NbMn2P12 (C2/c)

The starting structure is Materials Project mp-17867.

VASP relaxed the atoms and the lattice in PBE, with PBE PAW potentials (P, Mn_pv, Nb_pv), a 520 eV cutoff, Gaussian smearing of 0.1 eV and 5×5×3 k-points along the computed cell's own vectors. The spins are collinear and spin–orbit coupling is left out, so no moment has an orbital part. An atom's moment is the part within a sphere round it, so the atoms' moments needn't add up to the cell's. In a test, a search of spin orders like the one below ended with antiparallel spins for three in four known antiferromagnets, and with parallel ones for seven in eight ferromagnets.

Computing times, on virtual CPUs of a shared Intel Xeon server
Method | k-points | Work | Runs | Total CPU time
PBE (VASP) | 5×5×3 | 1 cell of 30 atoms, relaxed | 4 | 5.5 h
A total includes any relaxation, mostly from another method's geometry, and further runs for band edges, spin states, other properties or references, whose cells and meshes can differ.

The PBE formation energy is against the pure elements, each relaxed by the same method, and has no fitted corrections. In a test on known compounds, such values lay typically 0.05 eV per atom from measured enthalpies, and over 0.18 in one case of ten. It doesn't show whether the crystal is stable against other compounds.

Net spin moment of the 30-atom cell: PBE gives 1.19 μB
Formation energy: PBE gives −0.406 eV/atom
Volume: PBE gives 14.97 Å³ per atom

In PBE the state given has parallel spins, and no gap or one of under 0.1 eV. Its spins started with sizes of 4 μB on Mn. The crystal was first relaxed from a start with parallel spins, and two other patterns of signs were then tried at that geometry. The first state is the one given. The nearest other had antiparallel spins that cancel, and lay within 1 meV per atom of Mn of it, above or below. So small a difference leaves the true order open. The relaxation kept the symmetry of the atoms and their starting spins. Any distortions of under 0.02 Å were then averaged out.

The crystal is monoclinic (C2/c). Its 30-atom cell in JSON:
{"lattice_angstrom": [[8.055, -2.895, -0.0035], [8.055, 2.895, -0.0035], [-4.6248, 0.0, 9.6343]], "species": ["P", "P", "P", "P", "P", "P", "P", "P", "P", "P", "P", "P", "P", "P", "P", "P", "P", "P", "P", "P", "P", "P", "P", "P", "Mn", "Mn", "Mn", "Mn", "Nb", "Nb"], "fractional": [[0.9513, 0.596, 0.9258], [0.404, 0.0487, 0.5742], [0.0487, 0.404, 0.0742], [0.596, 0.9513, 0.4258], [0.292, 0.5829, 0.8346], [0.4171, 0.708, 0.6654], [0.332, 0.9803, 0.2418], [0.0197, 0.668, 0.2582], [0.668, 0.0197, 0.7582], [0.9803, 0.332, 0.7418], [0.9176, 0.016, 0.0722], [0.984, 0.0824, 0.4278], [0.0824, 0.984, 0.9278], [0.016, 0.9176, 0.5722], [0.4329, 0.3329, 0.4957], [0.6671, 0.5671, 0.0043], [0.5671, 0.6671, 0.5043], [0.3329, 0.4329, 0.9957], [0.6491, 0.9947, 0.1642], [0.0053, 0.3509, 0.3358], [0.3509, 0.0053, 0.8358], [0.9947, 0.6491, 0.6642], [0.5829, 0.292, 0.3346], [0.708, 0.4171, 0.1654], [0.9922, 0.3724, 0.5457], [0.6276, 0.0078, 0.9543], [0.0078, 0.6276, 0.4543], [0.3724, 0.9922, 0.0457], [0.6959, 0.3041, 0.75], [0.3041, 0.6959, 0.25]]}

Spin moments in μB, in the same order of atoms:
PBE: 0.00 0.00 0.00 0.00 0.00 0.00 0.00 0.00 0.00 0.00 0.00 0.00 0.00 0.00 0.00 0.00 0.00 0.00 −0.01 −0.01 −0.01 −0.01 0.00 0.00 0.23 0.23 0.23 0.23 0.15 0.15